Relaxed structures: GaAlO3

Biaxial strain was applied to GaAlO3 in the (010) plane. Positive strain is tensile. Indices refer to the conventional cell of the ordered crystal (C2/m). The atoms and the rest of the lattice relaxed, so that the only stress is the imposed one.

GaAlO3 (C2/m), +1.2% biaxial strain in the (010) plane, relaxed in PBE:
{"group": "C2/m", "cell": {"a": 12.419, "b": 3.005, "c": 5.83, "beta": 103.36}, "sites": [["Al", "4i", 0.0895, 0, 0.7941], ["Ga", "4i", 0.1556, 0.5, 0.3148], ["O", "4i", 0.0107, 0.5, 0.7447], ["O", "4i", 0.1573, 0, 0.1002], ["O", "4i", 0.1721, 0, 0.5715]]}

GaAlO3 (C2/m), +2.4% biaxial strain in the (010) plane, relaxed in PBE:
{"group": "C2/m", "cell": {"a": 12.566, "b": 2.989, "c": 5.899, "beta": 103.36}, "sites": [["Al", "4i", 0.0902, 0, 0.7948], ["Ga", "4i", 0.1548, 0.5, 0.3159], ["O", "4i", 0.0112, 0.5, 0.7445], ["O", "4i", 0.1562, 0, 0.1006], ["O", "4i", 0.1722, 0, 0.5721]]}

GaAlO3 (C2/m), +3.6% biaxial strain in the (010) plane, relaxed in PBE:
{"group": "C2/m", "cell": {"a": 12.713, "b": 2.974, "c": 5.968, "beta": 103.36}, "sites": [["Al", "4i", 0.0908, 0, 0.7956], ["Ga", "4i", 0.1538, 0.5, 0.317], ["O", "4i", 0.0119, 0.5, 0.7447], ["O", "4i", 0.1551, 0, 0.1012], ["O", "4i", 0.1719, 0, 0.5721]]}

GaAlO3 (C2/m), +3.6% biaxial strain in the (010) plane, other dimensions held, relaxed in PBE:
{"group": "C2/m", "cell": {"a": 12.713, "b": 3.023, "c": 5.968, "beta": 103.36}, "sites": [["Al", "4i", 0.0899, 0, 0.7954], ["Ga", "4i", 0.154, 0.5, 0.3166], ["O", "4i", 0.0126, 0.5, 0.7447], ["O", "4i", 0.1537, 0, 0.102], ["O", "4i", 0.1722, 0, 0.5729]]}
